Relaxed structures: H3GaNF3

In H3GaNF3, one N atom in 6 was replaced by P, Ge or As. All runs used one cell of 48 atoms, in which the atoms and the lattice relaxed.

H3GaNF3 (C2), relaxed in HSE06:
{"group": "C2", "cell": {"a": 5.465, "b": 9.931, "c": 5.47, "beta": 90.03}, "sites": [["F", "2a", 0, 0.4733, 0], ["F", "2a", 0, 0.9715, 0], ["F", "2b", 0, 0.0056, 0.5], ["F", "2b", 0, 0.507, 0.5], ["F", "4c", 0.249, 0.305, 0.7142], ["Ga", "4c", 0.25, 0.9891, 0.2511], ["H", "4c", 0.0995, 0.2304, 0.2836], ["H", "4c", 0.1, 0.7301, 0.7161], ["H", "4c", 0.2499, 0.2154, 0.0265], ["N", "4c", 0.2497, 0.1873, 0.2061]]}

H3GaNF3 (started in C2), relaxed in PBEsol (doubtful: it relaxed to a cell whose proportions differ from the given one's by over 8%):
{"group": "Aem2", "cell": {"a": 5.482, "b": 5.455, "c": 9.665}, "sites": [["F", "4a", 0, 0, 0.0323], ["F", "4b", 0.5, 0, 0.4974], ["F", "4c", 0.2837, 0.25, 0.7026], ["Ga", "4c", 0.2504, 0.25, 0.5114], ["H", "4c", 0.0231, 0.25, 0.2805], ["H", "8d", 0.2837, 0.0964, 0.2652], ["N", "4c", 0.2055, 0.25, 0.3094]]}

P substituting for N in H3GaNF3 (C2), 1 in 6, relaxed in HSE06:
48
Lattice="-5.4872 -5.4729 0.0744 5.4301 -2.743 5.1149 -5.5449 2.7299 5.2416" pbc="T T T"
F -5.385 -5.377 0.376
F -1.47 -3.869 1.912
F -4.004 -1.451 2.038
F 1.433 -1.423 1.951
F -7.033 -4.109 2.161
H -1.648 -2.104 2.838
H -3.946 -3.352 2.923
H -1.607 -0.465 2.903
H -3.863 0.619 2.938
H -4.005 -4.994 2.952
H 0.159 -4.088 2.997
H -0.227 -1.332 2.997
H -5.376 -4.126 3.077
H -5.704 -1.419 3.102
N 1.127 -4.1 3.323
N -1.202 -1.311 3.299
N -4.398 -4.151 3.367
N -6.688 -1.423 3.374
F -2.706 -2.836 5.006
F -2.867 -0.084 5.218
F -2.958 -5.621 5.256
Ga 1.295 -4.155 5.319
Ga -4.156 -4.1 5.343
F 2.776 -2.908 5.279
F -8.181 -2.825 5.34
F 0.068 -2.659 5.343
Ga -1.414 -1.406 5.27
Ga -6.906 -1.337 5.341
F -5.612 0.112 5.321
Ga -4.159 1.375 5.355
Ga -1.483 -6.879 5.452
F -0.199 -5.389 5.471
F -5.453 -2.654 5.507
F -5.629 -5.389 5.558
F -3.812 -4.028 7.135
F -1.568 -1.608 7.078
H -1.867 0.258 7.604
H -7.356 -2.984 7.738
H -5.493 -4.097 7.97
H -1.684 -3.372 8.011
H -3.977 -5.961 8.118
H -1.661 -5.006 8.08
H -3.964 -2.162 8.114
H 0.134 -1.371 8.157
H -4.001 -0.526 8.177
P -6.837 -4.117 8.359
N 1.104 -1.319 8.47
F -2.986 -2.873 10.291

P substituting for N in H3GaNF3 (C2), 1 in 6, relaxed in PBEsol (doubtful: it relaxed to a cell whose proportions differ from the given one's by over 8%):
48
Lattice="-5.4432 -5.429 0.0774 5.3842 -2.7232 4.9975 -5.4978 2.7007 5.1165" pbc="T T T"
F -5.239 -5.228 0.46
F -1.506 -3.844 1.928
F 1.446 -1.42 1.976
F -3.955 -1.465 2.059
F -7.013 -4.078 2.186
H -1.61 -2.114 2.719
H -3.982 -4.963 2.838
H -3.941 -3.291 2.812
H -1.578 -0.446 2.788
H -3.839 0.609 2.819
H 0.103 -4.056 2.898
H -0.173 -1.321 2.888
H -5.383 -4.097 2.976
H -5.585 -1.421 2.994
N 1.088 -4.057 3.222
N -1.166 -1.305 3.187
N -4.386 -4.111 3.26
F -2.584 -2.932 4.884
Ga -1.402 -1.408 5.142
F -2.943 -0.187 5.09
F -3.055 -5.697 5.162
Ga -4.126 -4.08 5.22
Ga 1.279 -4.13 5.205
F 2.861 -3.007 5.194
F -8.016 -2.909 5.223
Ga -6.852 -1.333 5.212
Ga -4.129 1.362 5.23
Ga -1.479 -6.83 5.345
F 0.177 -2.539 5.306
F -5.68 0.212 5.257
F -0.309 -5.24 5.412
F -5.681 -5.269 5.476
F -5.312 -2.543 5.451
F -3.759 -4.032 7.029
F -1.594 -1.61 6.972
H -1.818 0.213 7.404
H -7.273 -2.931 7.536
H -1.617 -4.99 7.849
H -5.384 -4.057 7.798
H -1.627 -3.328 7.775
H -3.969 -5.883 7.885
H -3.945 -2.157 7.88
H 0.084 -1.364 7.929
H -3.999 -0.492 7.946
P -6.757 -4.086 8.158
N 1.07 -1.302 8.24
N -1.203 -4.139 8.261
F -3.072 -2.974 10.051

P substituting for N in H3GaNF3 (C2), 1 in 6, relaxed in r2SCAN:
48
Lattice="-5.3964 -5.4134 0.0844 5.344 -2.7271 5.0582 -5.4444 2.6807 5.1521" pbc="T T T"
F -5.197 -5.215 0.466
F -1.522 -3.823 1.922
F -3.879 -1.442 2.047
F 1.448 -1.421 1.964
F -6.986 -4.071 2.17
H -1.602 -2.089 2.763
H -1.565 -0.452 2.848
H -3.954 -4.954 2.882
H -3.893 -3.311 2.859
H -0.178 -1.318 2.933
H -3.812 0.597 2.852
H -5.328 -4.087 3.021
H 0.114 -4.043 2.952
H -5.541 -1.418 3.044
N -1.155 -1.301 3.235
N -4.346 -4.112 3.304
N 1.084 -4.049 3.275
N -6.53 -1.421 3.305
F -2.545 -2.945 4.909
F -2.918 -0.202 5.122
F -3.025 -5.7 5.191
F 2.853 -3.014 5.214
Ga -1.389 -1.419 5.197
Ga -4.075 -4.083 5.274
Ga 1.281 -4.131 5.269
F -7.942 -2.919 5.253
F 0.179 -2.549 5.348
Ga -6.794 -1.346 5.261
F -5.633 0.199 5.292
Ga -4.089 1.34 5.271
Ga -1.461 -6.823 5.407
F -5.628 -5.261 5.525
F -0.297 -5.239 5.492
F -5.258 -2.552 5.492
F -1.604 -1.633 7.006
F -3.672 -4.029 7.059
H -1.781 0.228 7.47
H -7.192 -2.951 7.638
H -1.591 -4.987 7.947
H -5.321 -4.057 7.892
H -1.611 -3.355 7.879
H -3.921 -5.908 7.985
H -3.897 -2.151 7.963
H 0.094 -1.379 8.023
H -3.95 -0.515 8.045
P -6.674 -4.09 8.247
N 1.068 -1.325 8.332
F -3.047 -3.001 10.127

As substituting for N in H3GaNF3 (C2), 1 in 6, relaxed in HSE06:
48
Lattice="-5.4837 -5.4655 0.0645 5.4275 -2.7319 5.1743 -5.5476 2.7414 5.3179" pbc="T T T"
F -5.369 -5.348 0.381
F -1.42 -3.833 1.887
F 1.389 -1.453 1.945
F -4.015 -1.48 2.048
F -7.027 -4.116 2.197
H -1.906 -5.649 2.473
H -1.68 -2.076 2.884
H -3.995 -4.984 3.003
H 0.172 -4.091 3.049
H -3.95 -3.341 2.967
H -0.242 -1.34 3.035
H -1.602 -0.443 2.959
H -3.779 0.721 2.987
H -5.371 -4.124 3.129
H -5.712 -1.415 3.147
N -1.212 -1.299 3.348
N -4.392 -4.143 3.417
N 1.136 -4.086 3.385
N -6.695 -1.437 3.419
F -2.69 -2.849 5.043
Ga -1.416 -1.405 5.324
F -2.87 -0.077 5.273
F -5.631 0.145 5.322
F -2.974 -5.623 5.352
Ga 1.294 -4.154 5.391
Ga -4.153 -4.087 5.399
F 2.797 -2.925 5.392
F -8.17 -2.817 5.429
F 0.087 -2.638 5.4
Ga -6.9 -1.321 5.393
Ga -4.165 1.387 5.424
Ga -1.484 -6.866 5.544
F -0.219 -5.363 5.546
F -5.644 -5.365 5.602
F -5.435 -2.628 5.553
F -1.578 -1.629 7.131
F -3.798 -4 7.191
H -1.901 0.205 7.65
H -5.456 -4.019 8.007
H -1.71 -3.393 8.102
H -4.004 -5.852 8.25
H -1.652 -5.023 8.196
H -3.941 -2.124 8.246
H 0.166 -1.362 8.266
H -4.01 -0.49 8.32
As -6.872 -4.09 8.456
N 1.127 -1.252 8.591
F -3.004 -2.872 10.411

As substituting for N in H3GaNF3 (C2), 1 in 6, relaxed in PBEsol (doubtful: it relaxed to a cell whose proportions differ from the given one's by over 8%):
48
Lattice="-5.4496 -5.4335 0.062 5.3914 -2.713 5.0453 -5.5025 2.715 5.1734" pbc="T T T"
F -5.25 -5.236 0.463
F -1.47 -3.808 1.898
F 1.407 -1.458 1.964
F -3.966 -1.506 2.068
F -7.017 -4.094 2.214
H -1.863 -5.572 2.393
H -3.949 -3.297 2.84
H -1.637 -2.096 2.756
H -1.57 -0.432 2.839
H -3.755 0.73 2.847
H -3.978 -4.971 2.875
H 0.113 -4.053 2.944
H -0.182 -1.336 2.914
H -5.382 -4.114 3.016
H -5.599 -1.413 3.021
N -1.171 -1.302 3.228
N -4.384 -4.12 3.296
N 1.095 -4.047 3.276
N -6.601 -1.43 3.292
F -2.586 -2.924 4.906
F -2.932 -0.164 5.124
F -3.056 -5.692 5.235
Ga -1.399 -1.404 5.183
Ga -6.851 -1.319 5.242
F -5.68 0.228 5.234
Ga -4.124 -4.073 5.258
Ga 1.279 -4.134 5.264
F 2.862 -3.004 5.283
F -8.029 -2.888 5.283
F 0.177 -2.541 5.349
Ga -4.132 1.377 5.278
Ga -1.481 -6.832 5.417
F -5.678 -5.27 5.503
F -0.311 -5.245 5.471
F -5.316 -2.542 5.475
F -1.597 -1.625 7.007
F -3.746 -3.998 7.068
H -1.851 0.156 7.429
H -5.348 -4.001 7.809
H -1.655 -3.354 7.836
H -1.6 -5.013 7.939
H -4.013 -5.773 7.99
H -3.932 -2.124 7.988
H 0.117 -1.354 8.008
H -4.006 -0.462 8.06
As -6.795 -4.073 8.22
N 1.092 -1.227 8.333
F -3.069 -2.956 10.124

As substituting for N in H3GaNF3 (C2), 1 in 6, relaxed in r2SCAN:
48
Lattice="-5.4034 -5.4122 0.0822 5.3467 -2.7215 5.1081 -5.4581 2.688 5.2199" pbc="T T T"
F -5.203 -5.21 0.473
F -1.478 -3.782 1.899
F 1.402 -1.451 1.952
F -3.897 -1.466 2.065
F -6.987 -4.082 2.215
H -1.84 -5.565 2.471
H -1.633 -2.074 2.808
H -3.956 -4.965 2.931
H -3.903 -3.321 2.901
H -1.567 -0.441 2.902
H -3.743 0.686 2.894
H 0.125 -4.044 3.007
H -0.196 -1.33 2.968
H -5.33 -4.104 3.073
H -5.564 -1.415 3.089
N 1.092 -4.045 3.339
N -1.168 -1.298 3.282
N -4.348 -4.123 3.353
N -6.553 -1.436 3.351
F -2.552 -2.945 4.943
Ga -1.394 -1.42 5.245
F -2.92 -0.191 5.17
F -3.036 -5.699 5.285
Ga -4.083 -4.077 5.327
Ga 1.276 -4.134 5.339
F 2.855 -3.016 5.309
F -7.96 -2.904 5.333
Ga -6.803 -1.334 5.309
F -5.646 0.214 5.282
Ga -4.101 1.349 5.329
F 0.18 -2.547 5.395
Ga -1.467 -6.822 5.5
F -5.269 -2.547 5.527
F -5.63 -5.265 5.57
F -0.306 -5.239 5.561
F -1.606 -1.655 7.05
F -3.673 -3.997 7.11
H -1.829 0.177 7.503
H -5.302 -3.996 7.921
H -1.647 -3.381 7.963
H -3.965 -5.824 8.106
H -1.591 -5.01 8.055
H -3.894 -2.131 8.09
H 0.117 -1.387 8.113
H -3.964 -0.498 8.181
As -6.725 -4.072 8.337
N 1.081 -1.275 8.435
F -3.063 -2.991 10.238
